Relaxed structures: Ru5Rh

Biaxial strain was applied to Ru5Rh in the (0001) plane. Positive strain is tensile. The atoms and the rest of the lattice relaxed, so that the only stress is the imposed one.

Ru5Rh (P-3m1), relaxed in r2SCAN+rVV10 (VASP):
{"group": "P-3m1", "cell": {"a": 2.701, "c": 25.566}, "sites": [["Rh", "2d", "1/3", "2/3", 0.1254], ["Ru", "2d", "1/3", "2/3", 0.2923], ["Ru", "2d", "1/3", "2/3", 0.4584], ["Ru", "2d", "1/3", "2/3", 0.6246], ["Ru", "2d", "1/3", "2/3", 0.7895], ["Ru", "2d", "1/3", "2/3", 0.9596]]}

Ru5Rh (P-3m1), relaxed in AM05 (SIESTA):
{"group": "P-3m1", "cell": {"a": 2.695, "c": 25.559}, "sites": [["Rh", "2d", "1/3", "2/3", 0.1252], ["Ru", "2d", "1/3", "2/3", 0.2921], ["Ru", "2d", "1/3", "2/3", 0.4585], ["Ru", "2d", "1/3", "2/3", 0.6247], ["Ru", "2d", "1/3", "2/3", 0.7898], ["Ru", "2d", "1/3", "2/3", 0.9595]]}

Ru5Rh (P-3m1), -2.4% biaxial strain in the (0001) plane, relaxed in PBE (VASP):
{"group": "P-3m1", "cell": {"a": 2.658, "c": 26.166}, "sites": [["Rh", "2d", "1/3", "2/3", 0.1255], ["Ru", "2d", "1/3", "2/3", 0.2927], ["Ru", "2d", "1/3", "2/3", 0.4586], ["Ru", "2d", "1/3", "2/3", 0.6244], ["Ru", "2d", "1/3", "2/3", 0.7891], ["Ru", "2d", "1/3", "2/3", 0.9596]]}

Ru5Rh (P-3m1), -2.4% biaxial strain in the (0001) plane, relaxed in r2SCAN+rVV10 (VASP):
{"group": "P-3m1", "cell": {"a": 2.636, "c": 25.948}, "sites": [["Rh", "2d", "1/3", "2/3", 0.1255], ["Ru", "2d", "1/3", "2/3", 0.2928], ["Ru", "2d", "1/3", "2/3", 0.4586], ["Ru", "2d", "1/3", "2/3", 0.6243], ["Ru", "2d", "1/3", "2/3", 0.7891], ["Ru", "2d", "1/3", "2/3", 0.9597]]}

Ru5Rh (P-3m1), -2.4% biaxial strain in the (0001) plane, relaxed in AM05 (SIESTA):
{"group": "P-3m1", "cell": {"a": 2.63, "c": 25.914}, "sites": [["Rh", "2d", "1/3", "2/3", 0.1254], ["Ru", "2d", "1/3", "2/3", 0.2924], ["Ru", "2d", "1/3", "2/3", 0.4586], ["Ru", "2d", "1/3", "2/3", 0.6245], ["Ru", "2d", "1/3", "2/3", 0.7895], ["Ru", "2d", "1/3", "2/3", 0.9596]]}

Ru5Rh (P-3m1), -1.2% biaxial strain in the (0001) plane, relaxed in PBE (VASP):
{"group": "P-3m1", "cell": {"a": 2.69, "c": 25.979}, "sites": [["Rh", "2d", "1/3", "2/3", 0.1255], ["Ru", "2d", "1/3", "2/3", 0.2926], ["Ru", "2d", "1/3", "2/3", 0.4585], ["Ru", "2d", "1/3", "2/3", 0.6244], ["Ru", "2d", "1/3", "2/3", 0.7893], ["Ru", "2d", "1/3", "2/3", 0.9596]]}

Ru5Rh (P-3m1), -1.2% biaxial strain in the (0001) plane, relaxed in r2SCAN+rVV10 (VASP):
{"group": "P-3m1", "cell": {"a": 2.669, "c": 25.753}, "sites": [["Rh", "2d", "1/3", "2/3", 0.1255], ["Ru", "2d", "1/3", "2/3", 0.2926], ["Ru", "2d", "1/3", "2/3", 0.4585], ["Ru", "2d", "1/3", "2/3", 0.6244], ["Ru", "2d", "1/3", "2/3", 0.7893], ["Ru", "2d", "1/3", "2/3", 0.9596]]}

Ru5Rh (P-3m1), -1.2% biaxial strain in the (0001) plane, relaxed in AM05 (SIESTA):
{"group": "P-3m1", "cell": {"a": 2.662, "c": 25.736}, "sites": [["Rh", "2d", "1/3", "2/3", 0.1253], ["Ru", "2d", "1/3", "2/3", 0.2923], ["Ru", "2d", "1/3", "2/3", 0.4585], ["Ru", "2d", "1/3", "2/3", 0.6246], ["Ru", "2d", "1/3", "2/3", 0.7897], ["Ru", "2d", "1/3", "2/3", 0.9596]]}

Ru5Rh (P-3m1), +1.2% biaxial strain in the (0001) plane, relaxed in PBE (VASP):
{"group": "P-3m1", "cell": {"a": 2.756, "c": 25.623}, "sites": [["Rh", "2d", "1/3", "2/3", 0.1253], ["Ru", "2d", "1/3", "2/3", 0.2922], ["Ru", "2d", "1/3", "2/3", 0.4584], ["Ru", "2d", "1/3", "2/3", 0.6247], ["Ru", "2d", "1/3", "2/3", 0.7897], ["Ru", "2d", "1/3", "2/3", 0.9596]]}

Ru5Rh (P-3m1), +1.2% biaxial strain in the (0001) plane, relaxed in r2SCAN+rVV10 (VASP):
{"group": "P-3m1", "cell": {"a": 2.734, "c": 25.383}, "sites": [["Rh", "2d", "1/3", "2/3", 0.1252], ["Ru", "2d", "1/3", "2/3", 0.2921], ["Ru", "2d", "1/3", "2/3", 0.4584], ["Ru", "2d", "1/3", "2/3", 0.6247], ["Ru", "2d", "1/3", "2/3", 0.7897], ["Ru", "2d", "1/3", "2/3", 0.9596]]}

Ru5Rh (P-3m1), +1.2% biaxial strain in the (0001) plane, relaxed in AM05 (SIESTA):
{"group": "P-3m1", "cell": {"a": 2.727, "c": 25.387}, "sites": [["Rh", "2d", "1/3", "2/3", 0.1252], ["Ru", "2d", "1/3", "2/3", 0.292], ["Ru", "2d", "1/3", "2/3", 0.4584], ["Ru", "2d", "1/3", "2/3", 0.6248], ["Ru", "2d", "1/3", "2/3", 0.79], ["Ru", "2d", "1/3", "2/3", 0.9595]]}

Ru5Rh (P-3m1), +2.4% biaxial strain in the (0001) plane, relaxed in PBE (VASP):
{"group": "P-3m1", "cell": {"a": 2.788, "c": 25.444}, "sites": [["Rh", "2d", "1/3", "2/3", 0.1252], ["Ru", "2d", "1/3", "2/3", 0.2921], ["Ru", "2d", "1/3", "2/3", 0.4584], ["Ru", "2d", "1/3", "2/3", 0.6248], ["Ru", "2d", "1/3", "2/3", 0.7899], ["Ru", "2d", "1/3", "2/3", 0.9595]]}

Ru5Rh (P-3m1), +2.4% biaxial strain in the (0001) plane, relaxed in r2SCAN+rVV10 (VASP):
{"group": "P-3m1", "cell": {"a": 2.766, "c": 25.201}, "sites": [["Rh", "2d", "1/3", "2/3", 0.1251], ["Ru", "2d", "1/3", "2/3", 0.292], ["Ru", "2d", "1/3", "2/3", 0.4583], ["Ru", "2d", "1/3", "2/3", 0.6248], ["Ru", "2d", "1/3", "2/3", 0.79], ["Ru", "2d", "1/3", "2/3", 0.9595]]}

Ru5Rh (P-3m1), +2.4% biaxial strain in the (0001) plane, relaxed in AM05 (SIESTA):
{"group": "P-3m1", "cell": {"a": 2.759, "c": 25.213}, "sites": [["Rh", "2d", "1/3", "2/3", 0.1251], ["Ru", "2d", "1/3", "2/3", 0.2919], ["Ru", "2d", "1/3", "2/3", 0.4584], ["Ru", "2d", "1/3", "2/3", 0.6249], ["Ru", "2d", "1/3", "2/3", 0.7901], ["Ru", "2d", "1/3", "2/3", 0.9595]]}

Ru5Rh (P-3m1), +2.4% biaxial strain in the (0001) plane, other dimensions held, relaxed in PBE (VASP):
{"group": "P-3m1", "cell": {"a": 2.788, "c": 25.8}, "sites": [["Rh", "2d", "1/3", "2/3", 0.1253], ["Ru", "2d", "1/3", "2/3", 0.2922], ["Ru", "2d", "1/3", "2/3", 0.4584], ["Ru", "2d", "1/3", "2/3", 0.6246], ["Ru", "2d", "1/3", "2/3", 0.7895], ["Ru", "2d", "1/3", "2/3", 0.9597]]}

Ru5Rh (P-3m1), +2.4% biaxial strain in the (0001) plane, other dimensions held, relaxed in r2SCAN+rVV10 (VASP):
{"group": "P-3m1", "cell": {"a": 2.766, "c": 25.566}, "sites": [["Rh", "2d", "1/3", "2/3", 0.1253], ["Ru", "2d", "1/3", "2/3", 0.2922], ["Ru", "2d", "1/3", "2/3", 0.4584], ["Ru", "2d", "1/3", "2/3", 0.6246], ["Ru", "2d", "1/3", "2/3", 0.7895], ["Ru", "2d", "1/3", "2/3", 0.9597]]}

Ru5Rh (P-3m1), +2.4% biaxial strain in the (0001) plane, other dimensions held, relaxed in AM05 (SIESTA):
{"group": "P-3m1", "cell": {"a": 2.759, "c": 25.56}, "sites": [["Rh", "2d", "1/3", "2/3", 0.1252], ["Ru", "2d", "1/3", "2/3", 0.2921], ["Ru", "2d", "1/3", "2/3", 0.4585], ["Ru", "2d", "1/3", "2/3", 0.6247], ["Ru", "2d", "1/3", "2/3", 0.7898], ["Ru", "2d", "1/3", "2/3", 0.9596]]}
